Relaxed structures: BaPbZr2O6

One point defect at a time was put into BaPbZr2O6: O vacancy (site 3 of 4); H interstitial; Cu interstitial. The perfect cell has 30 atoms. Its lattice was held, and the atoms relaxed.

BaPbZr2O6 (Cm), relaxed in r2SCAN:
{"group": "Cm", "cell": {"a": 5.979, "b": 5.912, "c": 8.364, "beta": 90.11}, "sites": [["Ba", "2a", 0.0025, 0, 0.9973], ["O", "2a", 0.4601, 0, 0.5031], ["O", "2a", 0.4887, 0, 0.0044], ["O", "4b", 0.2268, 0.2388, 0.2555], ["O", "4b", 0.2319, 0.2425, 0.7577], ["Pb", "2a", 0.0679, 0, 0.495], ["Zr", "2a", 0.0028, 0.5, 0.2518], ["Zr", "2a", 0.0029, 0.5, 0.751]]}

BaPbZr2O6 (Cm), relaxed in r2SCAN+rVV10:
{"group": "Cm", "cell": {"a": 5.957, "b": 5.896, "c": 8.335, "beta": 90.04}, "sites": [["Ba", "2a", 0.0018, 0, 0.9994], ["O", "2a", 0.4602, 0, 0.5029], ["O", "2a", 0.4891, 0, 0.0037], ["O", "4b", 0.2283, 0.2392, 0.2544], ["O", "4b", 0.2318, 0.2416, 0.7561], ["Pb", "2a", 0.0652, 0, 0.4979], ["Zr", "2a", 0.0028, 0.5, 0.2525], ["Zr", "2a", 0.003, 0.5, 0.7513]]}

A neutral O vacancy (site 3 of 4) in BaPbZr2O6 (Cm), 30-atom cell, relaxed in r2SCAN:
29
Lattice="-5.9794 0 -0.0063 0.0252 0 -8.3642 -2.9897 -8.8685 -0.0031" pbc="T T T"
Ba -5.957 -5.885 -8.3
Ba -2.98 -2.956 -8.341
Ba -5.873 -0.04 -8.313
O -4.438 -7.378 -6.468
O -7.439 -4.414 -6.455
O -1.438 -1.466 -6.533
O -4.349 -4.37 -6.397
O -4.353 -1.539 -6.384
Zr -2.984 -5.942 -6.293
Zr -6.014 -2.95 -6.311
Zr -2.886 -0.008 -6.271
O -7.424 -7.388 -6.087
Pb -3.35 -3.084 -4.492
O -2.896 -5.678 -4.229
O -5.701 -2.995 -4.23
O -3.003 -0.141 -4.214
Pb -8.487 -8.685 -3.963
Pb -6.375 -6.132 -3.99
O -4.46 -7.372 -2.123
Zr -3.074 -5.812 -2.134
O -7.286 -4.599 -2.106
Zr -5.972 -2.972 -2.144
O -4.563 -1.314 -2.123
Zr -2.826 -0.118 -2.127
O -4.33 -4.307 -2.004
O -1.5 -1.557 -1.919
O -6.139 -8.701 -0.09
O -2.797 -6.056 -0.089
O -5.87 -2.985 -0.059

A neutral O vacancy (site 3 of 4) in BaPbZr2O6 (Cm), 30-atom cell, relaxed in PBEsol:
29
Lattice="-5.9457 0 -0.0018 0.0313 0 -8.3255 -2.9729 -8.819 -0.0009" pbc="T T T"
Ba -2.963 -2.942 -8.282
Ba -5.833 -0.042 -8.269
Ba -5.925 -5.852 -8.246
O -1.424 -1.457 -6.532
O -4.409 -7.34 -6.449
O -7.398 -4.387 -6.436
O -4.33 -4.351 -6.377
O -4.335 -1.52 -6.381
Zr -2.962 -5.907 -6.262
Zr -5.968 -2.932 -6.275
Zr -2.868 -0.013 -6.24
O -7.378 -7.345 -6.045
Pb -3.314 -3.09 -4.43
O -2.877 -5.63 -4.207
O -5.672 -2.974 -4.206
O -2.982 -0.154 -4.19
Pb -8.447 -8.64 -3.955
Pb -6.318 -6.108 -3.965
O -4.446 -7.32 -2.114
Zr -3.047 -5.784 -2.116
O -7.214 -4.599 -2.085
Zr -5.938 -2.955 -2.121
O -4.559 -1.286 -2.101
Zr -2.823 -0.115 -2.103
O -4.258 -4.243 -2.011
O -1.509 -1.561 -1.889
O -6.126 -8.63 -0.083
O -2.769 -6.032 -0.087
O -5.82 -2.984 -0.058

A neutral O vacancy (site 3 of 4) in BaPbZr2O6 (Cm), 30-atom cell, relaxed in r2SCAN+rVV10:
29
Lattice="-5.9572 0 -0.0101 0.0198 0 -8.3355 -2.9786 -8.844 -0.005" pbc="T T T"
Ba -5.933 -5.865 -8.281
Ba -2.971 -2.948 -8.318
Ba -5.863 -0.04 -8.293
O -1.441 -1.465 -6.513
O -4.43 -7.358 -6.443
O -7.416 -4.406 -6.431
O -4.34 -4.358 -6.384
O -4.346 -1.534 -6.368
Zr -2.978 -5.922 -6.274
Zr -5.99 -2.941 -6.29
Zr -2.883 -0.009 -6.255
O -7.405 -7.371 -6.055
Pb -3.321 -3.068 -4.467
O -2.891 -5.658 -4.215
O -5.675 -2.989 -4.217
O -2.999 -0.153 -4.201
Pb -8.473 -8.656 -3.969
Pb -6.336 -6.11 -3.995
O -4.449 -7.349 -2.121
Zr -3.055 -5.8 -2.131
O -7.256 -4.59 -2.105
Zr -5.95 -2.96 -2.14
O -4.551 -1.313 -2.112
Zr -2.827 -0.112 -2.124
O -4.31 -4.294 -1.998
O -1.501 -1.553 -1.913
O -6.123 -8.669 -0.09
O -2.779 -6.048 -0.088
O -5.852 -2.98 -0.061

A neutral H interstitial in BaPbZr2O6 (Cm), 30-atom cell, relaxed in r2SCAN:
31
Lattice="-5.9794 0 -0.0063 0.0252 0 -8.3642 -2.9897 -8.8685 -0.0031" pbc="T T T"
O -7.398 -7.428 -6.568
O -4.384 -1.56 -6.52
O -1.382 -1.482 -6.396
Zr -2.856 -6.033 -6.311
Zr -5.847 -3.017 -6.313
Zr -2.954 -0.081 -6.347
O -4.453 -7.417 -6.155
O -4.499 -4.549 -6.239
O -1.534 -4.408 -6.23
O -6.408 -8.607 -4.215
H -7.354 -8.292 -4.219
Pb -5.451 -5.953 -4.223
O -3.027 -5.836 -4.21
Pb -2.581 -3.364 -4.21
O -6.114 -2.853 -4.214
Pb -0.52 -0.345 -4.202
O -4.465 -7.421 -2.269
O -4.512 -4.548 -2.182
O -1.55 -4.406 -2.186
Zr -2.873 -6.032 -2.11
Zr -5.861 -3.02 -2.113
Zr -2.973 -0.078 -2.072
O -1.398 -1.48 -2.029
O -7.415 -7.427 -1.86
O -4.402 -1.558 -1.903
O -5.762 -8.839 -0.031
Ba -5.871 -5.971 -0.032
O -3.085 -5.888 -0.028
O -6.009 -3.148 -0.031
Ba -2.878 -3.049 -0.028
Ba -5.949 -0.097 -0.032

A neutral H interstitial in BaPbZr2O6 (Cm), 30-atom cell, relaxed in PBEsol:
31
Lattice="-5.9457 0 -0.0018 0.0313 0 -8.3255 -2.9729 -8.819 -0.0009" pbc="T T T"
O -7.346 -7.393 -6.555
O -4.35 -1.558 -6.51
O -1.367 -1.482 -6.368
Zr -2.834 -6.002 -6.28
Zr -5.81 -3.002 -6.281
Zr -2.933 -0.083 -6.314
O -4.468 -4.536 -6.206
O -1.522 -4.386 -6.222
O -4.415 -7.39 -6.096
O -6.392 -8.546 -4.191
H -7.321 -8.151 -4.197
Pb -5.422 -5.903 -4.2
O -2.978 -5.802 -4.188
Pb -2.565 -3.336 -4.193
O -6.075 -2.857 -4.189
Pb -0.523 -0.32 -4.18
O -4.43 -7.394 -2.282
O -4.486 -4.535 -2.169
Zr -2.856 -6 -2.097
O -1.541 -4.385 -2.15
Zr -5.831 -3.007 -2.096
Zr -2.958 -0.081 -2.061
O -1.391 -1.481 -2.018
O -4.376 -1.555 -1.866
O -7.369 -7.392 -1.823
O -5.696 -8.778 -0.027
Ba -5.836 -5.939 -0.027
O -3.098 -5.864 -0.025
O -5.984 -3.143 -0.026
Ba -2.855 -3.039 -0.027
Ba -5.917 -0.105 -0.028

A neutral H interstitial in BaPbZr2O6 (Cm), 30-atom cell, relaxed in r2SCAN+rVV10:
31
Lattice="-5.9572 0 -0.0101 0.0198 0 -8.3355 -2.9786 -8.844 -0.005" pbc="T T T"
O -7.37 -7.408 -6.555
O -4.373 -1.559 -6.494
O -1.382 -1.486 -6.378
Zr -2.851 -6.018 -6.289
Zr -5.834 -3.011 -6.294
Zr -2.947 -0.083 -6.323
O -4.488 -4.546 -6.21
O -1.534 -4.396 -6.212
O -4.432 -7.41 -6.132
O -6.394 -8.57 -4.204
H -7.328 -8.222 -4.206
Pb -5.448 -5.92 -4.206
O -3.011 -5.822 -4.198
Pb -2.59 -3.345 -4.197
O -6.096 -2.85 -4.203
Pb -0.514 -0.328 -4.192
O -4.441 -7.411 -2.269
O -4.497 -4.546 -2.19
O -1.545 -4.395 -2.179
Zr -2.862 -6.018 -2.107
Zr -5.844 -3.013 -2.112
Zr -2.959 -0.082 -2.072
O -1.393 -1.485 -2.015
O -7.382 -7.408 -1.856
O -4.385 -1.559 -1.906
O -5.74 -8.818 -0.035
Ba -5.852 -5.957 -0.035
O -3.08 -5.871 -0.03
O -5.978 -3.148 -0.035
Ba -2.871 -3.042 -0.03
Ba -5.926 -0.097 -0.036

A neutral Cu interstitial in BaPbZr2O6 (Cm), 30-atom cell, relaxed in r2SCAN:
31
Lattice="-5.9794 0 -0.0063 0.0252 0 -8.3642 -2.9897 -8.8685 -0.0031" pbc="T T T"
O -4.491 -1.416 -6.74
O -4.405 -4.408 -6.455
O -4.304 -7.475 -6.335
O -7.303 -7.297 -6.259
Zr -2.961 -5.87 -6.344
O -7.424 -4.404 -6.314
Zr -5.841 -2.931 -6.324
Zr -3.012 -0.051 -6.306
O -1.53 -1.547 -6.181
Pb -3.369 -8.438 -4.287
Pb -2.435 -3.054 -4.339
O -5.717 -8.557 -4.218
Pb -6.304 -6.137 -4.195
O -2.833 -6.016 -4.216
O -5.981 -2.962 -4.209
Cu -4.561 -1.537 -3.945
O -7.32 -7.3 -2.16
O -1.528 -1.535 -2.157
O -4.336 -7.454 -2.094
Zr -3 -5.869 -2.104
O -7.445 -4.455 -2.065
Zr -5.966 -3.006 -2.059
Zr -2.959 -0.008 -2.103
O -4.457 -4.44 -1.933
O -4.501 -1.441 -1.922
Ba -3.012 -8.84 -0.075
Ba -2.921 -2.945 -0.057
O -5.83 -8.778 -0.03
O -2.864 -5.991 -0.026
Ba -5.988 -5.932 -0.018
O -6.138 -2.967 -0.018

A neutral Cu interstitial in BaPbZr2O6 (Cm), 30-atom cell, relaxed in PBEsol:
31
Lattice="-5.9457 0 -0.0018 0.0313 0 -8.3255 -2.9729 -8.819 -0.0009" pbc="T T T"
O -4.449 -1.416 -6.746
O -4.379 -4.382 -6.465
O -4.286 -7.427 -6.319
Zr -2.943 -5.833 -6.316
O -7.367 -4.383 -6.272
Zr -5.798 -2.905 -6.288
Zr -2.995 -0.05 -6.274
O -7.267 -7.262 -6.226
O -1.504 -1.529 -6.124
Pb -3.34 -8.395 -4.273
Pb -2.403 -3.029 -4.295
O -5.688 -8.51 -4.197
Pb -6.261 -6.077 -4.177
O -2.827 -5.957 -4.196
O -5.909 -2.981 -4.181
Cu -4.544 -1.532 -3.906
O -1.528 -1.54 -2.183
O -4.31 -7.421 -2.073
O -7.284 -7.261 -2.14
Zr -2.984 -5.841 -2.09
O -7.403 -4.435 -2.058
Zr -2.945 -0.004 -2.097
Zr -5.928 -2.99 -2.035
O -4.434 -4.419 -1.874
O -4.48 -1.434 -1.894
Ba -3.002 -8.783 -0.071
Ba -2.9 -2.928 -0.053
O -5.776 -8.734 -0.029
O -2.817 -5.971 -0.025
Ba -5.965 -5.901 -0.009
O -6.149 -2.932 -0.01

A neutral Cu interstitial in BaPbZr2O6 (Cm), 30-atom cell, relaxed in r2SCAN+rVV10:
31
Lattice="-5.9572 0 -0.0101 0.0198 0 -8.3355 -2.9786 -8.844 -0.005" pbc="T T T"
O -4.477 -1.417 -6.732
O -4.397 -4.397 -6.438
O -4.298 -7.455 -6.316
Zr -2.956 -5.853 -6.322
O -7.399 -4.394 -6.292
Zr -5.826 -2.92 -6.303
Zr -3.009 -0.052 -6.28
O -7.285 -7.278 -6.241
O -1.525 -1.54 -6.146
Pb -3.351 -8.419 -4.278
Pb -2.434 -3.047 -4.308
O -5.694 -8.519 -4.206
Pb -6.264 -6.102 -4.191
O -2.831 -6.001 -4.204
O -5.954 -2.967 -4.197
Cu -4.55 -1.528 -3.937
O -7.299 -7.281 -2.156
O -1.53 -1.538 -2.173
O -4.324 -7.436 -2.088
Zr -2.986 -5.857 -2.1
O -7.414 -4.448 -2.07
Zr -5.941 -2.997 -2.056
Zr -2.952 -0.006 -2.1
O -4.437 -4.424 -1.927
O -4.491 -1.435 -1.915
Ba -3.002 -8.812 -0.075
Ba -2.911 -2.939 -0.057
O -5.802 -8.756 -0.033
O -2.851 -5.975 -0.028
Ba -5.963 -5.917 -0.02
O -6.129 -2.956 -0.022
